Relaxed structures: ZrTi3Si2Ge2

Biaxial strain was applied to ZrTi3Si2Ge2 in the (001) plane. Positive strain is tensile. Indices refer to the conventional cell of the ordered crystal (Pm). The atoms and the rest of the lattice relaxed, so that the only stress is the imposed one.

ZrTi3Si2Ge2 (Pm), relaxed in r2SCAN (VASP):
{"group": "Pm", "cell": {"a": 5.161, "b": 3.67, "c": 7.281, "beta": 110.72}, "sites": [["Ge", "1a", 0.8206, 0, 0.2878], ["Ge", "1b", 0.5892, 0.5, 0.7196], ["Si", "1a", 0.3161, 0, 0.7968], ["Si", "1b", 0.069, 0.5, 0.1953], ["Ti", "1a", 0.9209, 0, 0.9311], ["Ti", "1b", 0.4747, 0.5, 0.067], ["Ti", "1b", 0.9936, 0.5, 0.5766], ["Zr", "1a", 0.41, 0, 0.4258]]}

ZrTi3Si2Ge2 (Pm), -0.5% biaxial strain in the (001) plane, relaxed in r2SCAN (VASP):
{"group": "Pm", "cell": {"a": 5.135, "b": 3.652, "c": 7.306, "beta": 110.56}, "sites": [["Ge", "1a", 0.5326, 0, 0.7124], ["Ge", "1b", 0.8699, 0.5, 0.2804], ["Si", "1a", 0.519, 0, 0.2033], ["Si", "1b", 0.8743, 0.5, 0.8047], ["Ti", "1a", 0.989, 0, 0.0681], ["Ti", "1b", 0.4083, 0.5, 0.9337], ["Ti", "1b", 0.4172, 0.5, 0.424], ["Zr", "1a", 0.9838, 0, 0.5734]]}

ZrTi3Si2Ge2 (Pm), -0.5% biaxial strain in the (001) plane, relaxed in PBEsol (GPAW):
{"group": "Pm", "cell": {"a": 5.105, "b": 3.641, "c": 7.224, "beta": 110.39}, "sites": [["Ge", "1a", 0.531, 0, 0.7118], ["Ge", "1b", 0.8717, 0.5, 0.2807], ["Si", "1a", 0.5178, 0, 0.2033], ["Si", "1b", 0.8758, 0.5, 0.805], ["Ti", "1a", 0.9889, 0, 0.0683], ["Ti", "1b", 0.4082, 0.5, 0.9332], ["Ti", "1b", 0.4168, 0.5, 0.4248], ["Zr", "1a", 0.9838, 0, 0.5729]]}

ZrTi3Si2Ge2 (Pm), -1% biaxial strain in the (001) plane, relaxed in r2SCAN (VASP):
{"group": "Pm", "cell": {"a": 5.109, "b": 3.634, "c": 7.33, "beta": 110.33}, "sites": [["Ge", "1a", 0.5323, 0, 0.7126], ["Ge", "1b", 0.8703, 0.5, 0.2803], ["Si", "1a", 0.5186, 0, 0.2035], ["Si", "1b", 0.8749, 0.5, 0.8047], ["Ti", "1a", 0.9883, 0, 0.0673], ["Ti", "1b", 0.4089, 0.5, 0.9345], ["Ti", "1b", 0.4173, 0.5, 0.4246], ["Zr", "1a", 0.9834, 0, 0.5726]]}

ZrTi3Si2Ge2 (Pm), -1% biaxial strain in the (001) plane, relaxed in PBEsol (GPAW):
{"group": "Pm", "cell": {"a": 5.08, "b": 3.623, "c": 7.25, "beta": 110.17}, "sites": [["Ge", "1a", 0.5307, 0, 0.7121], ["Ge", "1b", 0.8721, 0.5, 0.2806], ["Si", "1a", 0.5174, 0, 0.2035], ["Si", "1b", 0.8765, 0.5, 0.8049], ["Ti", "1a", 0.9881, 0, 0.0674], ["Ti", "1b", 0.4089, 0.5, 0.934], ["Ti", "1b", 0.4171, 0.5, 0.4254], ["Zr", "1a", 0.9833, 0, 0.5721]]}

ZrTi3Si2Ge2 (Pm), -1.5% biaxial strain in the (001) plane, relaxed in r2SCAN (VASP):
{"group": "Pm", "cell": {"a": 5.083, "b": 3.615, "c": 7.354, "beta": 110.1}, "sites": [["Ge", "1a", 0.5321, 0, 0.7129], ["Ge", "1b", 0.8706, 0.5, 0.2801], ["Si", "1a", 0.5182, 0, 0.2036], ["Si", "1b", 0.8756, 0.5, 0.8046], ["Ti", "1a", 0.9876, 0, 0.0666], ["Ti", "1b", 0.4096, 0.5, 0.9352], ["Ti", "1b", 0.4175, 0.5, 0.4252], ["Zr", "1a", 0.983, 0, 0.5718]]}

ZrTi3Si2Ge2 (Pm), -1.5% biaxial strain in the (001) plane, relaxed in PBEsol (GPAW):
{"group": "Pm", "cell": {"a": 5.054, "b": 3.605, "c": 7.276, "beta": 109.94}, "sites": [["Ge", "1a", 0.5304, 0, 0.7124], ["Ge", "1b", 0.8725, 0.5, 0.2805], ["Si", "1a", 0.5168, 0, 0.2036], ["Si", "1b", 0.8772, 0.5, 0.8049], ["Ti", "1a", 0.9872, 0, 0.0665], ["Ti", "1b", 0.4096, 0.5, 0.9349], ["Ti", "1b", 0.4174, 0.5, 0.4261], ["Zr", "1a", 0.9828, 0, 0.5712]]}

ZrTi3Si2Ge2 (Pm), -1.5% biaxial strain in the (001) plane, other dimensions held, relaxed in r2SCAN (VASP):
{"group": "Pm", "cell": {"a": 5.083, "b": 3.615, "c": 7.268, "beta": 110.43}, "sites": [["Ge", "1a", 0.8201, 0, 0.2874], ["Ge", "1b", 0.5898, 0.5, 0.7199], ["Si", "1a", 0.3156, 0, 0.7966], ["Si", "1b", 0.0696, 0.5, 0.1953], ["Ti", "1a", 0.921, 0, 0.9321], ["Ti", "1b", 0.4746, 0.5, 0.0662], ["Ti", "1b", 0.9925, 0.5, 0.5756], ["Zr", "1a", 0.4109, 0, 0.427]]}

ZrTi3Si2Ge2 (Pm), -1.5% biaxial strain in the (001) plane, other dimensions held, relaxed in PBEsol (GPAW):
{"group": "Pm", "cell": {"a": 5.054, "b": 3.605, "c": 7.186, "beta": 110.33}, "sites": [["Ge", "1a", 0.5311, 0, 0.7121], ["Ge", "1b", 0.8716, 0.5, 0.2804], ["Si", "1a", 0.5176, 0, 0.2034], ["Si", "1b", 0.876, 0.5, 0.805], ["Ti", "1a", 0.9888, 0, 0.068], ["Ti", "1b", 0.4084, 0.5, 0.9334], ["Ti", "1b", 0.4165, 0.5, 0.4252], ["Zr", "1a", 0.9839, 0, 0.5725]]}
